Relaxed structures: IrCu2Al3

One point defect at a time was put into IrCu2Al3: Al vacancy (8-fold site); Cu-on-Al antisite (8-fold site); Ir vacancy. The perfect cell has 24 atoms. Its lattice was held, and the atoms relaxed.

A neutral Al vacancy (8-fold site) in IrCu2Al3 (Cmmm), 24-atom cell, relaxed in PBEsol (VASP):
{"group": "C2/m", "cell": {"a": 7.28, "b": 12.552, "c": 7.28, "beta": 109.44}, "sites": [["Al", "2d", 0, 0.5, 0.5], ["Al", "4g", 0, 0.3292, 0], ["Al", "4h", 0, 0.1665, 0.5], ["Al", "4i", 0.2498, 0.5, 0.251], ["Al", "8j", 0.2467, 0.3311, 0.7529], ["Cu", "8j", 0.1101, 0.1502, 0.8847], ["Cu", "8j", 0.1267, 0.3327, 0.3795], ["Ir", "4i", 0.1206, 0.5, 0.8731], ["Ir", "4i", 0.1292, 0, 0.378]]}

A neutral Cu-on-Al antisite (8-fold site) in IrCu2Al3 (Cmmm), 24-atom cell, relaxed in PBEsol (VASP):
{"group": "C2/m", "cell": {"a": 7.28, "b": 12.552, "c": 7.28, "beta": 109.44}, "sites": [["Al", "2d", 0, 0.5, 0.5], ["Al", "4g", 0, 0.3313, 0], ["Al", "4h", 0, 0.1695, 0.5], ["Al", "4i", 0.2455, 0, 0.7539], ["Al", "8j", 0.2487, 0.1673, 0.2475], ["Cu", "2a", 0, 0, 0], ["Cu", "8j", 0.1222, 0.1654, 0.8767], ["Cu", "8j", 0.1265, 0.3342, 0.3744], ["Ir", "4i", 0.1177, 0.5, 0.8704], ["Ir", "4i", 0.1295, 0, 0.382]]}

A neutral Ir vacancy in IrCu2Al3 (Cmmm), 24-atom cell, relaxed in PBEsol (VASP):
{"group": "C2/m", "cell": {"a": 7.28, "b": 12.552, "c": 7.28, "beta": 109.44}, "sites": [["Al", "4i", 0.1225, 0, 0.3629], ["Al", "4i", 0.1334, 0.5, 0.8805], ["Al", "8j", 0.1146, 0.1593, 0.8786], ["Al", "8j", 0.1277, 0.3309, 0.3775], ["Cu", "4g", 0, 0.3331, 0], ["Cu", "4h", 0, 0.1662, 0.5], ["Cu", "8j", 0.2417, 0.331, 0.754], ["Ir", "2d", 0, 0.5, 0.5], ["Ir", "4i", 0.2479, 0.5, 0.2533]]}
